Relaxed structures: Cu2CdSnS4

In Cu2CdSnS4, every Cu atom was replaced by Li or Au. Each began in the structure of Cu2CdSnS4, and the atoms and the lattice relaxed within its symmetry.

Cu2CdSnS4 (I-42m), relaxed in r2SCAN (VASP):
{"group": "I-42m", "cell": {"a": 5.585, "c": 10.882}, "sites": [["Cd", "2a", 0, 0, 0], ["Cu", "4d", 0, 0.5, 0.25], ["S", "8i", 0.2412, 0.2412, 0.6397], ["Sn", "2b", 0, 0, 0.5]]}

Cu2CdSnS4 (I-42m), relaxed in LDA (GPAW):
{"group": "I-42m", "cell": {"a": 5.467, "c": 10.737}, "sites": [["Cd", "2a", 0, 0, 0], ["Cu", "4d", 0, 0.5, 0.25], ["S", "8i", 0.2445, 0.2445, 0.6414], ["Sn", "2b", 0, 0, 0.5]]}

Cu2CdSnS4 (I-42m), relaxed in vdW-DF3-opt2 (Quantum ESPRESSO):
{"group": "I-42m", "cell": {"a": 5.581, "c": 10.911}, "sites": [["Cd", "2a", 0, 0, 0], ["Cu", "4d", 0, 0.5, 0.25], ["S", "8i", 0.2433, 0.2433, 0.6415], ["Sn", "2b", 0, 0, 0.5]]}

Cu2CdSnS4 (I-42m), relaxed in r2SCANh (VASP):
{"group": "I-42m", "cell": {"a": 5.589, "c": 10.846}, "sites": [["Cd", "2a", 0, 0, 0], ["Cu", "4d", 0, 0.5, 0.25], ["S", "8i", 0.2403, 0.2403, 0.6383], ["Sn", "2b", 0, 0, 0.5]]}

Cu2CdSnS4 (I-42m), relaxed in PBEsol+D3(BJ) (SIESTA):
{"group": "I-42m", "cell": {"a": 5.501, "c": 10.722}, "sites": [["Cd", "2a", 0, 0, 0], ["Cu", "4d", 0, 0.5, 0.25], ["S", "8i", 0.2458, 0.2458, 0.6425], ["Sn", "2b", 0, 0, 0.5]]}

Li2CdSnS4 (I-42m), relaxed in PBEsol (VASP):
{"group": "I-42m", "cell": {"a": 5.623, "c": 11.249}, "sites": [["Cd", "2a", 0, 0, 0], ["Li", "4d", 0, 0.5, 0.25], ["S", "8i", 0.24, 0.24, 0.6304], ["Sn", "2b", 0, 0, 0.5]]}

Li2CdSnS4 (I-42m), relaxed in LDA (GPAW):
{"group": "I-42m", "cell": {"a": 5.557, "c": 11.088}, "sites": [["Cd", "2a", 0, 0, 0], ["Li", "4d", 0, 0.5, 0.25], ["S", "8i", 0.2415, 0.2415, 0.6311], ["Sn", "2b", 0, 0, 0.5]]}

Li2CdSnS4 (I-42m), relaxed in vdW-DF3-opt2 (Quantum ESPRESSO):
{"group": "I-42m", "cell": {"a": 5.66, "c": 11.191}, "sites": [["Cd", "2a", 0, 0, 0], ["Li", "4d", 0, 0.5, 0.25], ["S", "8i", 0.2398, 0.2398, 0.6324], ["Sn", "2b", 0, 0, 0.5]]}

Li2CdSnS4 (I-42m), relaxed in r2SCANh (VASP):
{"group": "I-42m", "cell": {"a": 5.649, "c": 11.311}, "sites": [["Cd", "2a", 0, 0, 0], ["Li", "4d", 0, 0.5, 0.25], ["S", "8i", 0.238, 0.238, 0.6292], ["Sn", "2b", 0, 0, 0.5]]}

Li2CdSnS4 (I-42m), relaxed in HSE06 (VASP):
{"group": "I-42m", "cell": {"a": 5.662, "c": 11.337}, "sites": [["Cd", "2a", 0, 0, 0], ["Li", "4d", 0, 0.5, 0.25], ["S", "8i", 0.2377, 0.2377, 0.6288], ["Sn", "2b", 0, 0, 0.5]]}

Li2CdSnS4 (I-42m), relaxed in PBEsol+D3(BJ) (SIESTA):
{"group": "I-42m", "cell": {"a": 5.592, "c": 10.96}, "sites": [["Cd", "2a", 0, 0, 0], ["Li", "4d", 0, 0.5, 0.25], ["S", "8i", 0.2425, 0.2425, 0.6344], ["Sn", "2b", 0, 0, 0.5]]}

Au2CdSnS4 (I-42m), unstable to distortion according to a learned potential, relaxed in PBEsol (VASP):
{"group": "I-42m", "cell": {"a": 5.756, "c": 11.38}, "sites": [["Au", "4d", 0, 0.5, 0.25], ["Cd", "2a", 0, 0, 0], ["S", "8i", 0.2426, 0.2426, 0.6281], ["Sn", "2b", 0, 0, 0.5]]}

Au2CdSnS4 (I-42m), unstable to distortion according to a learned potential, relaxed in LDA (GPAW):
{"group": "I-42m", "cell": {"a": 5.696, "c": 11.326}, "sites": [["Au", "4d", 0, 0.5, 0.25], ["Cd", "2a", 0, 0, 0], ["S", "8i", 0.244, 0.244, 0.6269], ["Sn", "2b", 0, 0, 0.5]]}

Au2CdSnS4 (I-42m), unstable to distortion according to a learned potential, relaxed in vdW-DF3-opt2 (Quantum ESPRESSO):
{"group": "I-42m", "cell": {"a": 5.797, "c": 11.545}, "sites": [["Au", "4d", 0, 0.5, 0.25], ["Cd", "2a", 0, 0, 0], ["S", "8i", 0.2425, 0.2425, 0.627], ["Sn", "2b", 0, 0, 0.5]]}

Au2CdSnS4 (I-42m), unstable to distortion according to a learned potential, relaxed in HSE06 (VASP):
{"group": "I-42m", "cell": {"a": 5.784, "c": 11.568}, "sites": [["Au", "4d", 0, 0.5, 0.25], ["Cd", "2a", 0, 0, 0], ["S", "8i", 0.2388, 0.2388, 0.6237], ["Sn", "2b", 0, 0, 0.5]]}

Au2CdSnS4 (I-42m), unstable to distortion according to a learned potential, relaxed in PBEsol+D3(BJ) (SIESTA):
{"group": "I-42m", "cell": {"a": 5.693, "c": 11.419}, "sites": [["Au", "4d", 0, 0.5, 0.25], ["Cd", "2a", 0, 0, 0], ["S", "8i", 0.2457, 0.2457, 0.6274], ["Sn", "2b", 0, 0, 0.5]]}
